Crystal record: Zn2Ge3Pb3O8 (P4mm)

This crystal was built from Mg2Cd3Sn3O8 (P4mm; itself made from SnO by substitution) by replacing Mg by Zn, then replacing Cd by Ge, then replacing Sn by Pb.

Method
Structure relaxed by rev-vdW-DF2 in the program VASP. Also run on that structure: the hybrid HSE06@PBE (GPAW).

Computing times, on virtual CPUs of a shared server
Method | k-points | One run
rev-vdW-DF2 (VASP) | 8×8×2 | not given
r2SCAN+rVV10 (VASP) | 8×8×2 | not given
HSE06@PBE (GPAW) | 4×4×1 | 4.2 min on 6 CPUs
One run is the wall time to compute the 16-atom cell from scratch, at fixed geometry with those k-points, plus any analysis of its bands, orbitals and charges, which differs between methods.

A machine-learned potential finds that this structure, once disturbed, distorts and gains at least 45 meV per atom. Spin-orbit coupling is left out of the properties listed below, though the crystal holds Pb.

Properties
Property | rev-vdW-DF2 | HSE06@PBE
Band gap (eV) | 0.18 | 1.83
Formation energy (eV/atom) | −1.165 | n/a
Volume per atom (Å³) | 16.75 | n/a

Local-orbital LDA in the program SIESTA disagrees on the volume per atom, giving 15.36 Å³.

Structure
The crystal is tetragonal (P4mm). Its primitive cell in fractional coordinates:
a, b, c = 3.867, 3.867, 17.915 Å; α, β, γ = 90°, 90°, 90°
O 0.5 0 0.9945
O 0 0.5 0.9945
O 0.5 0 0.2578
O 0 0.5 0.2578
O 0.5 0 0.5198
O 0 0.5 0.5198
O 0.5 0 0.7343
O 0 0.5 0.7343
Zn 0 0 0.5464
Zn 0.5 0.5 0.9664
Ge 0 0 0.0459
Ge 0 0 0.3097
Ge 0.5 0.5 0.6796
Pb 0.5 0.5 0.1863
Pb 0.5 0.5 0.4487
Pb 0 0 0.8043

Zn has 4 O at 1.99 to 2.00 Å; Ge has 4 O at 2.14 to 2.17 Å; Pb has 4 O at 2.30 to 2.32 Å.